Relaxed structures: Sc2ZnN

Films of Sc2ZnN with (001) faces were cut to different thicknesses. Each has the bulk's composition, and bare surfaces. Indices refer to the conventional cell of the ordered crystal (Cmcm). The in-plane lattice was held at the bulk's, and all atoms relaxed.

Sc2ZnN (Cmcm), relaxed in r2SCAN+D3(BJ):
{"group": "Cmcm", "cell": {"a": 3.162, "b": 16.903, "c": 4.428}, "sites": [["N", "4c", 0, 0.2995, 0.25], ["Sc", "4c", 0, 0.107, 0.75], ["Sc", "4c", 0, 0.2905, 0.75], ["Zn", "4c", 0, 0.4603, 0.75]]}

The (001) surface of Sc2ZnN (Cmcm), 4.4 Å film, relaxed in r2SCAN:
8
Lattice="8.655 -0.0072 0 -0.5821 3.1277 0 0 0 15.2112" pbc="T T F"
Zn 0.338 1.681 6.492
Sc 3.257 2.224 6.494
N 5.001 0.931 6.551
Sc 6.191 2.77 6.656
Sc 1.882 0.35 8.555
Sc 4.816 0.896 8.718
Zn 7.735 1.44 8.719
N 3.072 2.19 8.66

The (001) surface of Sc2ZnN (Cmcm), 4.4 Å film, relaxed in PBEsol:
8
Lattice="8.596 0 0 -0.5756 3.0926 0 0 0 15.2112" pbc="T T F"
Zn 0.37 1.669 6.418
Sc 3.286 2.211 6.47
N 5.01 0.933 6.594
Sc 6.187 2.751 6.789
Sc 1.833 0.341 8.422
N 3.01 2.16 8.618
Sc 4.734 0.881 8.742
Zn 7.65 1.424 8.794

The (001) surface of Sc2ZnN (Cmcm), 4.4 Å film, relaxed in r2SCAN+D3(BJ):
8
Lattice="8.5984 -0.008 0 -0.5786 3.1089 0 0 0 15.2112" pbc="T T F"
N 4.967 0.924 6.546
Zn 0.333 1.67 6.487
Sc 3.225 2.209 6.493
Sc 6.16 2.755 6.635
Sc 1.86 0.346 8.576
Sc 4.795 0.892 8.718
Zn 7.687 1.431 8.724
N 3.053 2.176 8.665

The (001) surface of Sc2ZnN (Cmcm), 6.6 Å film, relaxed in r2SCAN:
12
Lattice="8.655 -0.0072 0 -0.5821 3.1277 0 0 0 17.4224" pbc="T T F"
N 5 0.931 6.481
Zn 0.352 1.683 6.502
Sc 3.262 2.225 6.523
Sc 6.221 2.776 6.549
Sc 1.864 0.347 8.711
Sc 4.883 0.909 8.711
Zn 7.667 1.427 8.711
N 3.093 2.194 8.711
N 5 0.931 10.942
Zn 0.352 1.683 10.921
Sc 3.262 2.225 10.899
Sc 6.221 2.776 10.874

The (001) surface of Sc2ZnN (Cmcm), 6.6 Å film, relaxed in PBEsol:
12
Lattice="8.596 0 0 -0.5756 3.0926 0 0 0 17.4224" pbc="T T F"
N 4.978 0.926 6.483
Zn 0.357 1.666 6.524
Sc 3.244 2.204 6.538
Sc 6.175 2.749 6.564
Sc 1.859 0.346 8.711
Sc 4.841 0.901 8.711
Zn 7.597 1.414 8.711
N 3.066 2.17 8.711
N 4.978 0.926 10.94
Zn 0.357 1.666 10.898
Sc 3.244 2.204 10.884
Sc 6.175 2.749 10.858

The (001) surface of Sc2ZnN (Cmcm), 6.6 Å film, relaxed in r2SCAN+D3(BJ):
12
Lattice="8.5984 -0.008 0 -0.5786 3.1089 0 0 0 17.4224" pbc="T T F"
N 4.968 0.925 6.48
Zn 0.35 1.673 6.494
Sc 3.233 2.21 6.52
Sc 6.192 2.761 6.542
Sc 1.838 0.342 8.711
Sc 4.853 0.903 8.711
Zn 7.62 1.418 8.711
N 3.069 2.18 8.711
N 4.968 0.925 10.942
Zn 0.35 1.673 10.928
Sc 3.233 2.21 10.902
Sc 6.192 2.761 10.88

The (001) surface of Sc2ZnN (Cmcm), 8.8 Å film, relaxed in r2SCAN:
16
Lattice="8.655 -0.0072 0 -0.5821 3.1277 0 0 0 19.6336" pbc="T T F"
N 5.006 0.932 6.489
Zn 0.355 1.684 6.474
Sc 3.274 2.227 6.508
Sc 6.227 2.777 6.564
Sc 1.835 0.341 8.678
Sc 4.872 0.907 8.74
Zn 7.678 1.429 8.73
N 3.079 2.191 8.658
Zn 0.395 1.692 10.904
Sc 3.201 2.214 10.893
N 4.994 0.929 10.976
Sc 6.238 2.779 10.956
Sc 1.846 0.343 13.07
Sc 4.799 0.893 13.126
N 3.067 2.189 13.144
Zn 7.718 1.436 13.159

The (001) surface of Sc2ZnN (Cmcm), 8.8 Å film, relaxed in PBEsol:
16
Lattice="8.596 0 0 -0.5756 3.0926 0 0 0 19.6336" pbc="T T F"
N 4.989 0.928 6.505
Zn 0.362 1.667 6.506
Sc 3.257 2.206 6.53
Sc 6.181 2.75 6.598
Sc 1.829 0.341 8.682
Sc 4.834 0.9 8.745
Zn 7.62 1.418 8.74
N 3.048 2.167 8.665
Zn 0.401 1.674 10.893
Sc 3.186 2.193 10.889
N 4.972 0.925 10.969
Sc 6.191 2.752 10.951
Sc 1.839 0.342 13.035
Sc 4.763 0.887 13.104
Zn 7.658 1.425 13.128
N 3.032 2.164 13.128

The (001) surface of Sc2ZnN (Cmcm), 8.8 Å film, relaxed in r2SCAN+D3(BJ):
16
Lattice="8.5984 -0.008 0 -0.5786 3.1089 0 0 0 19.6336" pbc="T T F"
N 4.972 0.925 6.492
Zn 0.353 1.674 6.474
Sc 3.245 2.212 6.51
Sc 6.198 2.762 6.565
Sc 1.81 0.337 8.684
Sc 4.842 0.901 8.742
Zn 7.629 1.42 8.731
N 3.054 2.177 8.661
Zn 0.391 1.681 10.903
Sc 3.177 2.2 10.892
Sc 6.21 2.764 10.949
N 4.965 0.924 10.973
Sc 1.822 0.339 13.069
Sc 4.775 0.889 13.124
N 3.048 2.175 13.141
Zn 7.667 1.427 13.16
